Computed properties of Al3S4 (P-43m)

Al3S4 was built from In3S4 (Fd-3m) by relaxing it anew from a structure of space group C2/m, then replacing In by Al, then relaxing it anew from a structure of space group P-43m.

Method
The geometry is from r2SCAN (our DFT code, 500 eV cutoff) under symmetry constraints. Single-point runs followed with RPA@r2SCAN (VASP). Values from PBEsol (VASP) follow a separate relaxation.

Computing times, on virtual CPUs of a shared AMD EPYC server
Method | k-points | One run
r2SCAN (our DFT code) | 7×7×7 | 24 s on 1 CPU
r2SCAN (GPAW) | 7×7×7 | not given
PBEsol (VASP) | 7×7×7 | not given
OFR2 (VASP) | 7×7×7 | not given
r2SCAN+D4 (VASP) | 7×7×7 | not given
HSE06 (our DFT code) | 7×7×7 | 51 s on 4 CPUs
HISS (our DFT code) | 7×7×7 | 61 s on 4 CPUs
RPA@r2SCAN (VASP) | n/a | not given
One run is the wall time to compute the 7-atom cell from scratch, at fixed geometry with those k-points, plus any analysis of its bands, orbitals and charges, which differs between methods. The RPA's time for a cell covers about twenty starts of its program, on the primitive cell and several k-meshes, which count as one run.

A machine-learned potential finds that this structure, once disturbed, distorts and gains at least 43 meV per atom. The formation energy's elemental references include the S8 molecule. The RPA's numerical error is about 5 meV per atom in a crystal with a clear gap and 15 in one without, or at times three times that, so it doesn't resolve smaller differences. The density of states is a broadened average over interpolated bands, and can be 20% or more from the value at the Fermi level itself.

Structure
data_Al3S4
_symmetry_space_group_name_H-M 'P-43m'
_symmetry_Int_Tables_number 215
_cell_length_a 5.205
_cell_length_b 5.205
_cell_length_c 5.205
_cell_angle_alpha 90
_cell_angle_beta 90
_cell_angle_gamma 90
loop_
_atom_site_label
_atom_site_fract_x
_atom_site_fract_y
_atom_site_fract_z
S1 0.2413 0.2413 0.2413
Al1 0 0.5 0.5

Stability
At 0 K, PBEsol finds almost no stiffness against one strain. In r2SCAN another structure, of space group Fd-3m, lies 58 meV/atom lower.

Properties
Formation energy (eV/atom): r2SCAN gives −1.022, PBEsol gives −0.871, RPA@r2SCAN gives −1.144
Volume per atom (Å³): r2SCAN gives 20.14, PBEsol gives 19.70
Density of states at E_F (states/eV per atom): r2SCAN gives 0.33, PBEsol gives 0.32

It has no band gap in r2SCAN. It has none in HSE06 or HISS either.